W2Sb3 (C2/m)

This crystal was derived from Mo2Sb3 (C2/m) by replacing Mo by W.

VASP relaxed the cell in r2SCAN, with PBE PAW potentials (Sb, W_sv), a 450 eV cutoff, Gaussian smearing of 0.1 eV. A copy was also relaxed with PBEsol (VASP), the machine-learned potential PET-MAD-S 1.6 and SOGGA (VASP).

Computing times, on virtual CPUs of a shared Intel Xeon server
Method | k-points | One run
r2SCAN (VASP) | 9×9×9 | 2.9 min on 12 CPUs
PBEsol (VASP) | 9×9×9 | 2.1 min on 8 CPUs
SOGGA (VASP) | 9×9×9 | 2.1 min on 8 CPUs
PET-MAD-S 1.6 | n/a | under 1 s on 1 CPU
One run is the wall time to compute the 10-atom cell from scratch, at fixed geometry with those k-points, plus any analysis of its bands, orbitals and charges, which differs between methods.

SOGGA is a GGA for solids, which keeps the gradient expansion to second order. The density of states is a broadened average over interpolated bands, and can be 20% or more from the value at the Fermi level itself.

Monoclinic, C2/m (No. 12), with a = 14.768 Å, b = 3.401 Å, c = 10.603 Å, β = 126.3°
W 4i (0.1615, 0, 0.3907), 4i (0.2573, 0, 0.1154)
Sb 4i (0.0749, 0, 0.8068), 4i (0.3722, 0, 0.4396), 4i (0.6167, 0, 0.1425)

Property | r2SCAN | PBEsol | PET-MAD-S 1.6 | SOGGA
Formation energy (eV/atom) | 0.280 | 0.220 | 0.300 | 0.194
Volume per atom (Å³) | 21.45 | 20.89 | 21.44 | 20.59
Bulk modulus (GPa) | n/a | n/a | 100 | n/a
Density of states within 0.4 eV of E_F (states/eV per atom) | 0.44 | 0.49 | n/a | 0.49

It has no band gap in r2SCAN, and the states at the Fermi level are mainly W d.

At 0 K, PET-MAD-S 1.6 finds no imaginary vibration in a supercell of 40 atoms. In r2SCAN it is unstable against its elements.